Computed properties of Ta2NbGe6 (C222)

The starting structure is that of TaGe2 (P6_222), with 1/3 of the Ta replaced by Nb in one ordered arrangement.

Method
Structure relaxed by PBEsol in the program GPAW. Relaxed separately: the machine-learned potential PET-MAD-S 1.6.

Computing times, on virtual CPUs of a shared server
Method | k-points | One run
PBEsol (GPAW) | 8×8×5 | 2.5 min on 2 CPUs
PET-MAD-S 1.6 | n/a | under 1 s on 1 CPU
One run is the wall time to compute the 9-atom cell from scratch, at fixed geometry with those k-points, plus any analysis of its bands, orbitals and charges, which differs between methods.

The density of states is a broadened average over interpolated bands, and can be 20% or more from the value at the Fermi level itself.

Properties
Property | PBEsol | PET-MAD-S 1.6
Formation energy (eV/atom) | −0.376 | −0.238
Volume per atom (Å³) | 15.84 | 16.00
Bulk modulus (GPa) | n/a | 140
Density of states at E_F (states/eV per atom) | 0.44 | n/a

It has no band gap in PBEsol, and the states at the Fermi level are mainly Ta d and Nb d.

Stability
At 0 K, PET-MAD-S 1.6 finds no imaginary vibration in a supercell of 72 atoms.

Structure
The crystal is orthorhombic (C222). Its primitive cell in extended XYZ format, in Å:
9
Lattice="2.4702 -4.28 0 2.4702 4.28 0 0 0 6.7434" pbc="T T T"
Ge 2.47 -2.873 3.372
Ge 3.723 0.697 5.615
Ge 1.218 0.697 1.128
Ge 3.723 -0.697 1.128
Ge 1.218 -0.697 5.615
Ge 2.47 2.873 3.372
Nb 2.47 0 3.372
Ta 1.235 2.14 5.628
Ta 1.235 -2.14 1.115